Computed properties of Sc3Pd2Hg (P4/mmm)

Sc3Pd2Hg was built from Sc3Cu2Zn (P4/mmm) by replacing Zn by Hg, then replacing Cu by Pd.

The geometry is from r2SCAN (500 eV cutoff) under symmetry constraints. Values from the hybrid HSE06, PBEsol and the machine-learned potential PET-OMat-S follow a separate relaxation.

Computing times, on virtual CPUs of a shared AMD EPYC server
Method | k-points | One run
r2SCAN | 11×11×4 | 42 s on 1 CPU
PBEsol | 11×11×4 | 34 s on 1 CPU
r2SCAN (second run) | 11×11×4 | 33 s on 1 CPU
HSE12s | 9×9×3 | 35 s on 4 CPUs
HSE06 | 9×9×3 | 35 s on 4 CPUs
PET-OMat-S | n/a | under 1 s on 1 CPU
PBEsol+DMFT (w2dynamics) | 14×14×4 | not given
One run is the wall time to compute the 6-atom cell from scratch, at fixed geometry with those k-points, plus any analysis of its bands, orbitals and charges, which differs between methods. DMFT's k-points and times are for primitive cells, which can have fewer atoms, and one run covers its bands and all the iterations of its loop.

HSE06 tends to make a metal's bands too wide and its moments too large, so a GGA is often nearer to measurement. The density of states is a broadened average over interpolated bands, and can be 20% or more from the value at the Fermi level itself.

Formation energy (eV/atom): r2SCAN gives −0.787, HSE06 gives −0.885, PBEsol gives −0.773, PET-OMat-S gives −0.738
Volume per atom (Å³): r2SCAN gives 19.05, HSE06 gives 19.15, PBEsol gives 18.56, PET-OMat-S gives 19.46
Bulk modulus (GPa): PBEsol gives 107, PET-OMat-S gives 95
Density of states at E_F (states/eV per atom): r2SCAN gives 0.63, HSE06 gives 0.48, PBEsol gives 0.76
Shear modulus (GPa): PBEsol gives 39, PET-OMat-S gives 28
Debye temperature from elasticity (K): PBEsol gives 275, PET-OMat-S gives 237
Highest phonon at Γ (cm⁻¹): PBEsol gives 233, PET-OMat-S gives 242

It has no band gap in r2SCAN, and the states at the Fermi level are mainly Sc d. It has none in HSE12s or HSE06 either. Dynamical mean-field theory (PBEsol+DMFT in w2dynamics; U = 5.1 eV and J = 0.7 eV on Pd d) describes the paramagnet at 600 K. Such results depend on U and J. The paramagnet is a Fermi liquid. It has a mass enhancement of 1.0 and no large unscreened d moment.

At 0 K, PBEsol finds no imaginary vibration at the zone centre.

{"space_group": "P4/mmm (No. 123)", "abc_angstrom": [3.284, 3.284, 10.595], "angles": [90, 90, 90], "sites": [["Sc", "1a", 0, 0, 0], ["Sc", "2g", 0, 0, 0.3124], ["Pd", "2h", 0.5, 0.5, 0.1593], ["Hg", "1d", 0.5, 0.5, 0.5]]}